Trigonal Ga6N4PAs from first principles

The starting structure is that of GaN (P6_3mc), with 1/6 of the N replaced by As and 1/6 of the N replaced by P in one ordered arrangement.

How was it computed?
Our DFT code relaxed the cell in r2SCAN, with our DFT code's soft PAW datasets, plane waves to 500 eV, Gaussian smearing of 0.1 eV. A copy was also relaxed with PBEsol (our DFT code).

Computing times, on virtual CPUs of a shared AMD EPYC server
Method | k-points | One run
r2SCAN (our DFT code) | 10×10×2 | 1.9 min on 1 CPU
r2SCAN (VASP) | 10×10×2 | not given
PBEsol (our DFT code) | 10×10×2 | 62 s on 1 CPU
MGGAC (VASP) | 10×10×2 | not given
r2SCAN+D4 (our DFT code) | 10×10×2 | 65 s on 1 CPU
HSE06 (VASP) | 10×10×2 | not given
One run is the wall time to compute the 12-atom cell from scratch, at fixed geometry with those k-points, plus any analysis of its bands, orbitals and charges, which differs between methods. HSE06 (VASP) takes its exact exchange from every second k-point along each axis.

The formation energy's elemental references include orthorhombic P. The hardness isn't simulated, but is estimated as 0.151 times the shear modulus, by Teter's empirical rule. In tests on known covalent crystals, that was typically within 20% of the measured hardness, and at times 50% off. It leaves out the hardening of real samples by alloying, dopants and other defects.

Where are the atoms?
The crystal is trigonal (P3m1). Its primitive cell in fractional coordinates:
a, b, c = 3.418, 3.418, 17.015 Å; α, β, γ = 90°, 90°, 120°
N 0 0 0.2644
N 0.6667 0.3333 0.1169
N 0 0 0.969
N 0.6667 0.3333 0.821
P 0.6667 0.3333 0.4362
Ga 0 0 0.1493
Ga 0.6667 0.3333 0.2968
Ga 0 0 0.4954
Ga 0.6667 0.3333 0.7072
Ga 0 0 0.8545
Ga 0.6667 0.3333 0.0021
As 0 0 0.6371

What is known of its stability?
At 0 K, r2SCAN finds no imaginary vibration at the zone centre.

What does the calculation predict?
Property | r2SCAN | PBEsol
Formation energy (eV/atom) | −0.309 | −0.251
Volume per atom (Å³) | 14.35 | 14.29
Bulk modulus (GPa) | n/a | 124
Vickers hardness estimate (GPa) | n/a | 10.0

It has no band gap in r2SCAN. It has none in HSE06 either. TM in the program VASP has no result, as its relaxation didn't settle in 14 steps. The hybrid B3PW91 in the program VASP has no result, as it ends with partly filled bands, in which exact exchange at long range can trap a run.